Relaxed structures: Sn4PtS2Se8

One point defect at a time was put into Sn4PtS2Se8: Sn-on-S antisite (next to 3 Pt); Se vacancy (site 7 of 8). The perfect cell has 45 atoms. Its lattice was held, and the atoms relaxed.

Sn4PtS2Se8 (P3m1), relaxed in r2SCAN+rVV10:
{"group": "P3m1", "cell": {"a": 3.768, "c": 29.982}, "sites": [["Pt", "1a", 0, 0, 0.2025], ["S", "1c", "2/3", "1/3", 0.2406], ["S", "1c", "2/3", "1/3", 0.8552], ["Se", "1b", "1/3", "2/3", 0.1607], ["Se", "1b", "1/3", "2/3", 0.3334], ["Se", "1b", "1/3", "2/3", 0.5438], ["Se", "1b", "1/3", "2/3", 0.7543], ["Se", "1b", "1/3", "2/3", 0.9565], ["Se", "1c", "2/3", "1/3", 0.0629], ["Se", "1c", "2/3", "1/3", 0.4398], ["Se", "1c", "2/3", "1/3", 0.6502], ["Sn", "1a", 0, 0, 0.0095], ["Sn", "1a", 0, 0, 0.3865], ["Sn", "1a", 0, 0, 0.5969], ["Sn", "1a", 0, 0, 0.8072]]}

Sn4PtS2Se8 (P3m1), relaxed in rVV10:
{"group": "P3m1", "cell": {"a": 3.872, "c": 29.025}, "sites": [["Pt", "1a", 0, 0, 0.7979], ["S", "1c", "2/3", "1/3", 0.1407], ["S", "1c", "2/3", "1/3", 0.7584], ["Se", "1b", "1/3", "2/3", 0.0444], ["Se", "1b", "1/3", "2/3", 0.2471], ["Se", "1b", "1/3", "2/3", 0.46], ["Se", "1b", "1/3", "2/3", 0.6718], ["Se", "1b", "1/3", "2/3", 0.8416], ["Se", "1c", "2/3", "1/3", 0.3476], ["Se", "1c", "2/3", "1/3", 0.5594], ["Se", "1c", "2/3", "1/3", 0.9318], ["Sn", "1a", 0, 0, 0.1913], ["Sn", "1a", 0, 0, 0.4038], ["Sn", "1a", 0, 0, 0.6156], ["Sn", "1a", 0, 0, 0.9887]]}

A neutral Sn-on-S antisite (next to 3 Pt) in Sn4PtS2Se8 (P3m1), 45-atom cell, relaxed in r2SCAN+rVV10:
{"group": "P31m", "cell": {"a": 6.526, "c": 29.982}, "sites": [["Pt", "3c", 0, 0.6536, 0.2069], ["S", "1a", 0, 0, 0.8552], ["S", "2b", "1/3", "2/3", 0.2437], ["S", "2b", "1/3", "2/3", 0.8552], ["Se", "1a", 0, 0, 0.0636], ["Se", "1a", 0, 0, 0.4372], ["Se", "1a", 0, 0, 0.6484], ["Se", "2b", "1/3", "2/3", 0.0642], ["Se", "2b", "1/3", "2/3", 0.4361], ["Se", "2b", "1/3", "2/3", 0.6484], ["Se", "3c", 0, 0.3098, 0.1636], ["Se", "3c", 0, 0.3322, 0.3291], ["Se", "3c", 0, 0.3333, 0.7542], ["Se", "3c", 0, 0.3335, 0.5419], ["Se", "3c", 0, 0.334, 0.9575], ["Sn", "1a", 0, 0, 0.2513], ["Sn", "3c", 0, 0.6665, 0.0107], ["Sn", "3c", 0, 0.6666, 0.5952], ["Sn", "3c", 0, 0.6667, 0.8072], ["Sn", "3c", 0, 0.6704, 0.3834]]}

A neutral Sn-on-S antisite (next to 3 Pt) in Sn4PtS2Se8 (P3m1), 45-atom cell, relaxed in rVV10:
{"group": "P31m", "cell": {"a": 6.706, "c": 29.025}, "sites": [["Pt", "3c", 0, 0.6587, 0.1996], ["S", "1a", 0, 0, 0.8604], ["S", "2b", "1/3", "2/3", 0.2388], ["S", "2b", "1/3", "2/3", 0.8606], ["Se", "1a", 0, 0, 0.0712], ["Se", "1a", 0, 0, 0.4397], ["Se", "1a", 0, 0, 0.6525], ["Se", "2b", "1/3", "2/3", 0.0699], ["Se", "2b", "1/3", "2/3", 0.4389], ["Se", "2b", "1/3", "2/3", 0.6525], ["Se", "3c", 0, 0.3139, 0.1555], ["Se", "3c", 0, 0.3314, 0.3249], ["Se", "3c", 0, 0.3321, 0.9573], ["Se", "3c", 0, 0.3334, 0.5399], ["Se", "3c", 0, 0.3334, 0.7541], ["Sn", "1a", 0, 0, 0.2524], ["Sn", "3c", 0, 0.6642, 0.0131], ["Sn", "3c", 0, 0.6666, 0.5963], ["Sn", "3c", 0, 0.6667, 0.8099], ["Sn", "3c", 0, 0.6704, 0.3833]]}

A neutral Se vacancy (site 7 of 8) in Sn4PtS2Se8 (P3m1), 45-atom cell, spin-polarized, relaxed in r2SCAN+rVV10:
44
Lattice="0 6.5264 0 -5.652 -3.2632 0 0 0 29.9816" pbc="T T T"
Sn -3.774 -0.064 0.281
Sn -1.89 3.199 0.281
Sn -0.006 6.462 0.283
Se -3.773 2.12 1.882
Se -0.006 2.12 1.881
Se -1.891 5.383 1.882
Se -3.774 -2.113 4.813
Se -1.89 1.15 4.813
Se -0.006 4.413 4.813
Pt -3.774 0.064 6.066
Pt -0.006 0.064 6.066
Pt -1.89 3.327 6.066
S -1.89 -1.023 7.209
S -3.774 2.241 7.209
S -0.006 2.24 7.209
Se -3.774 -2.023 9.996
Se -1.891 1.24 9.996
Se -0.006 4.5 9.991
Sn -3.773 0.159 11.587
Sn -0.006 0.154 11.585
Sn -1.891 3.423 11.587
Se -1.884 -0.926 13.187
Se -3.781 2.337 13.187
Se -0.006 2.345 13.182
Se -3.897 -2.02 16.216
Se -1.767 1.243 16.216
Se -0.006 4.616 16.604
Sn -3.566 0.138 17.686
Sn -2.098 3.401 17.686
Sn -0.006 0.244 18.42
Se -2.216 -1.259 19.541
Se -3.448 2.004 19.541
Se -1.869 0.853 22.608
Se -3.795 4.116 22.608
Se -0.006 4.122 22.588
Sn -3.779 -0.23 24.181
Sn -1.886 3.034 24.181
Sn -0.006 6.3 24.206
S -3.769 1.945 25.626
S -0.006 1.967 25.637
S -1.895 5.208 25.626
Se -1.89 1.015 28.672
Se -3.775 4.278 28.672
Se -0.006 4.28 28.672

A neutral Se vacancy (site 7 of 8) in Sn4PtS2Se8 (P3m1), 45-atom cell, spin-polarized, relaxed in rVV10:
44
Lattice="0 6.7063 0 -5.8078 -3.3532 0 0 0 29.0252" pbc="T T T"
Sn -3.878 -0.034 0.32
Sn -1.942 3.319 0.32
Sn -0.006 6.671 0.325
Se -3.876 2.214 1.975
Se -0.006 2.217 1.974
Se -1.944 5.567 1.975
Se -3.878 -2.161 4.597
Se -1.943 1.192 4.597
Se -0.006 4.545 4.596
Pt -3.878 0.075 5.866
Pt -0.006 0.075 5.865
Pt -1.942 3.428 5.866
S -1.942 -1.042 7.01
S -3.879 2.311 7.01
S -0.006 2.31 7.011
Se -3.878 -2.076 9.537
Se -1.942 1.277 9.537
Se -0.006 4.629 9.529
Sn -3.876 0.17 11.163
Sn -0.006 0.163 11.167
Sn -1.944 3.523 11.163
Se -1.934 -0.942 12.802
Se -3.887 2.411 12.802
Se -0.006 2.426 12.789
Se -4.027 -2.107 15.605
Se -1.793 1.247 15.605
Se -0.006 4.731 15.966
Sn -3.669 0.126 17.08
Sn -2.152 3.479 17.08
Sn -0.006 0.179 17.876
Se -3.543 2.027 18.987
Se -2.277 5.381 18.987
Se -1.902 0.848 21.838
Se -3.918 4.201 21.838
Se -0.006 4.212 21.805
Sn -3.887 -0.256 23.439
Sn -1.934 3.097 23.439
Sn -0.006 6.451 23.483
S -3.866 1.978 24.916
S -0.006 2.02 24.932
S -1.954 5.331 24.916
Se -1.94 1.066 27.728
Se -3.881 4.419 27.728
Se -0.006 4.425 27.729
